Relaxed structures: ZrCl4

In ZrCl4, one Cl atom in 24 (1-fold site) was replaced by Se or Br. All runs used one cell of 30 atoms, in which the atoms and the lattice relaxed.

ZrCl4 (P-1), relaxed in r2SCAN+D3(BJ) (VASP):
{"group": "P-1", "cell": {"a": 6.22, "b": 6.314, "c": 7.349, "alpha": 90.0, "beta": 90.01, "gamma": 109.12}, "sites": [["Cl", "2i", 0.0022, 0.7699, 0.8909], ["Cl", "2i", 0.0156, 0.7429, 0.3679], ["Cl", "2i", 0.4846, 0.2573, 0.3678], ["Cl", "2i", 0.4978, 0.2301, 0.8908], ["Zr", "2i", 0.2501, 0.0001, 0.1669]]}

ZrCl4 (started in P-1), relaxed in rev-vdW-DF2 (VASP) (doubtful: it relaxed to a cell whose proportions differ from the given one's by over 8%):
{"group": "P2/c", "cell": {"a": 6.289, "b": 7.351, "c": 6.2, "beta": 108.91}, "sites": [["Cl", "4g", 0.2317, 0.1094, 0.4964], ["Cl", "4g", 0.2581, 0.3685, 0.9861], ["Zr", "2e", 0, 0.1673, 0.75]]}

ZrCl4 (P-1), relaxed in LDA (CP2K):
{"group": "P-1", "cell": {"a": 6.04, "b": 6.097, "c": 7.125, "alpha": 90.01, "beta": 90.01, "gamma": 108.99}, "sites": [["Cl", "2i", 0.0046, 0.7629, 0.1112], ["Cl", "2i", 0.0075, 0.7371, 0.6267], ["Cl", "2i", 0.4924, 0.2629, 0.6267], ["Cl", "2i", 0.4954, 0.2372, 0.1112], ["Zr", "2i", 0.25, 0, 0.8304]]}

Se substituting for Cl (1-fold site) in ZrCl4 (P-1), 1 in 24, spin-polarized, relaxed in r2SCAN+D3(BJ) (VASP):
30
Lattice="-2.0175 7.376 5.8527 -6.301 -7.3937 0.1115 4.3449 -7.4633 5.894" pbc="T T T"
Zr -0.495 1.222 1.478
Cl 0.62 -4.625 2.824
Cl 0.463 -0.834 2.914
Cl -5.631 -4.706 2.958
Cl -2.433 0.797 2.989
Cl -2.421 -6.674 3.075
Cl -2.664 -2.703 3.053
Zr -1.47 -1.253 4.43
Zr -1.491 -8.692 4.494
Cl -0.379 -2.792 5.783
Cl -6.662 -2.719 5.827
Cl -0.385 -10.157 5.921
Cl 2.899 -8.269 5.905
Cl -0.515 -6.654 5.946
Cl -3.477 -0.784 5.88
Cl -0.485 0.685 5.922
Cl -6.853 0.788 5.947
Se -3.704 2.754 5.949
Cl -3.446 -8.242 5.997
Cl 2.687 -4.77 6.002
Cl -3.626 -4.728 6.06
Zr -2.476 -6.215 7.423
Zr -2.472 1.121 7.416
Cl -1.314 -4.733 8.793
Cl 1.7 -2.743 8.842
Cl -1.502 -8.236 8.885
Cl -4.42 -6.633 8.942
Cl -1.531 -0.931 8.873
Cl -4.661 -2.804 8.985
Zr -3.461 -8.685 10.36

Se substituting for Cl (1-fold site) in ZrCl4 (P-1), 1 in 24, spin-polarized, relaxed in rev-vdW-DF2 (VASP) (doubtful: it relaxed to a cell whose proportions differ from the given one's by over 8%):
30
Lattice="-2.0073 7.365 5.8315 -6.2739 -7.3839 0.1109 4.3346 -7.4602 5.8868" pbc="T T T"
Zr -0.494 1.223 1.474
Cl 0.624 -4.61 2.829
Cl 0.476 -0.837 2.898
Cl -5.604 -4.692 2.963
Cl -2.65 -2.71 3.028
Cl -2.435 0.798 2.986
Cl -2.421 -6.664 3.078
Zr -1.458 -1.256 4.417
Zr -1.478 -8.688 4.484
Cl -0.37 -2.798 5.781
Cl -6.631 -2.727 5.818
Cl -0.378 -10.154 5.926
Cl 2.881 -8.269 5.902
Cl -0.492 -6.646 5.93
Cl -3.473 -0.79 5.864
Cl -0.467 0.687 5.897
Cl -6.808 0.79 5.922
Se -3.689 2.753 5.922
Cl -3.437 -8.238 5.99
Cl 2.679 -4.765 5.978
Cl -3.604 -4.715 6.038
Zr -2.457 -6.209 7.407
Zr -2.459 1.119 7.394
Cl -1.294 -4.73 8.793
Cl 1.697 -2.754 8.808
Cl -1.505 -0.941 8.843
Cl -1.474 -8.236 8.861
Cl -4.405 -6.627 8.927
Cl -4.64 -2.812 8.946
Zr -3.437 -8.684 10.335

Br substituting for Cl (1-fold site) in ZrCl4 (P-1), 1 in 24, relaxed in r2SCAN+D3(BJ) (VASP):
30
Lattice="-1.9859 7.393 5.8886 -6.3101 -7.3912 0.05 4.3568 -7.4171 5.8773" pbc="T T T"
Zr -0.5 1.22 1.483
Cl -5.65 -4.698 2.903
Cl 0.702 -4.724 2.864
Cl 0.468 -0.822 2.913
Cl -2.428 -6.614 2.995
Cl -2.446 0.777 2.983
Cl -2.653 -2.724 3.075
Zr -1.486 -8.637 4.449
Zr -1.472 -1.254 4.429
Cl -0.349 -10.109 5.841
Cl -6.629 -2.693 5.813
Cl -0.302 -2.742 5.775
Cl -3.434 -8.195 5.947
Cl 2.902 -8.215 5.89
Cl -0.513 -6.6 5.885
Cl -3.413 -0.841 5.946
Cl -6.842 0.811 5.917
Cl -0.5 0.762 5.884
Br -3.673 2.767 5.946
Cl -3.632 -4.692 6.014
Cl 2.696 -4.713 6.002
Zr -2.464 -6.16 7.382
Zr -2.447 1.188 7.394
Cl -1.306 -4.662 8.728
Cl -1.482 -8.178 8.839
Cl -1.504 -0.841 8.846
Cl -4.402 -6.586 8.898
Cl 1.73 -2.697 8.889
Cl -4.628 -2.728 8.976
Zr -3.433 -8.624 10.333

Br substituting for Cl (1-fold site) in ZrCl4 (P-1), 1 in 24, relaxed in rev-vdW-DF2 (VASP) (doubtful: it relaxed to a cell whose proportions differ from the given one's by over 8%):
30
Lattice="-1.9637 7.3926 5.8726 -6.2835 -7.3917 0.0361 4.3528 -7.4188 5.8792" pbc="T T T"
Zr -0.494 1.222 1.479
Cl -5.615 -4.694 2.894
Cl 0.708 -4.717 2.869
Cl 0.486 -0.825 2.897
Cl -2.424 -6.613 2.997
Cl -2.441 0.779 2.983
Cl -2.638 -2.73 3.055
Zr -1.468 -8.642 4.439
Zr -1.455 -1.259 4.418
Cl -0.333 -10.115 5.842
Cl -6.585 -2.699 5.794
Cl -0.283 -2.748 5.772
Cl -3.419 -8.198 5.94
Cl 2.89 -8.219 5.898
Cl -0.483 -6.6 5.866
Cl -3.398 -0.844 5.939
Cl -6.785 0.812 5.882
Cl -0.471 0.763 5.861
Br -3.646 2.769 5.919
Cl -3.607 -4.689 5.989
Cl 2.696 -4.711 5.992
Zr -2.436 -6.159 7.365
Zr -2.418 1.189 7.376
Cl -1.276 -4.658 8.718
Cl -1.441 -8.181 8.812
Cl -1.462 -0.845 8.82
Cl -4.375 -6.586 8.885
Cl -4.59 -2.735 8.942
Cl 1.742 -2.704 8.869
Zr -3.393 -8.63 10.308

Br substituting for Cl (1-fold site) in ZrCl4 (P-1), 1 in 24, relaxed in LDA (CP2K):
30
Lattice="-1.9219 7.1684 5.7197 -6.0907 -7.1659 0.053 4.207 -7.196 5.711" pbc="T T T"
Zr -0.484 1.202 1.442
Cl 0.699 -4.545 2.832
Cl 0.497 -0.813 2.814
Cl -2.391 -6.403 2.926
Cl -5.436 -4.516 2.873
Cl -2.587 -2.684 2.945
Cl -2.41 0.764 2.913
Zr -1.435 -8.398 4.327
Zr -1.422 -1.239 4.303
Cl -0.326 -9.842 5.734
Cl 2.754 -7.982 5.734
Cl -0.449 -6.388 5.707
Cl -0.269 -2.702 5.653
Cl -6.38 -2.645 5.695
Cl -0.436 0.748 5.706
Cl -6.562 0.805 5.741
Br -3.561 2.718 5.733
Cl -3.365 -7.964 5.794
Cl -3.534 -4.516 5.796
Cl 2.582 -4.535 5.787
Cl -3.342 -0.836 5.794
Zr -2.382 -5.955 7.172
Zr -2.36 1.16 7.19
Cl -1.245 -4.472 8.514
Cl -1.383 -7.939 8.579
Cl 1.653 -2.651 8.583
Cl -1.406 -0.835 8.588
Cl -4.298 -6.371 8.663
Cl -4.49 -2.688 8.675
Zr -3.314 -8.381 10.042
